Computed properties of Pt3As (I4/mmm)

This crystal was modelled from Pt3Sb (I4/mmm) by replacing Sb by As.

We optimised the atoms and lattice with plane-wave PBE in VASP, keeping the symmetry. We then ran rSCAN (VASP) on the result. For comparison we relaxed it with the machine-learned potential PET-OMat-S.

Computing times, on virtual CPUs of a shared server
Method | k-points | One run
PBE (VASP) | 9×9×9 | 2 min on 1 CPU
rSCAN (VASP) | 9×9×9 | 2.6 min on 2 CPUs
PET-OMat-S | n/a | under 1 s on 1 CPU
One run is the wall time to compute the 8-atom cell from scratch, at fixed geometry with those k-points, plus any analysis of its bands, orbitals and charges, which differs between methods.

A machine-learned potential finds that this structure, once disturbed, distorts and gains at least 80 meV per atom. The density of states is a broadened average over interpolated bands, and can be 20% or more from the value at the Fermi level itself.

The crystal is tetragonal (I4/mmm). Its primitive cell in fractional coordinates:
a, b, c = 3.914, 3.914, 8.935 Å; α, β, γ = 102.65°, 77.35°, 90°
As 0.8559 0.1441 0.2881
As 0.1441 0.8559 0.7119
Pt 0 0.5 0
Pt 0.5 0 0
Pt 0.75 0.75 0.5
Pt 0.25 0.25 0.5
Pt 0.6152 0.3848 0.7695
Pt 0.3848 0.6152 0.2305

At 0 K, PET-OMat-S finds it unstable, with imaginary vibration at the zone centre (down to 40i cm⁻¹).

Property | Method and value
Formation energy (eV/atom) | PBE gives −0.039, PET-OMat-S gives −0.037
Volume per atom (Å³) | PBE gives 16.27, PET-OMat-S gives 16.25
Density of states within 0.4 eV of E_F (states/eV per atom) | PBE gives 0.56, rSCAN gives 0.50

It has no band gap in PBE, and the states at the Fermi level are mainly Pt d.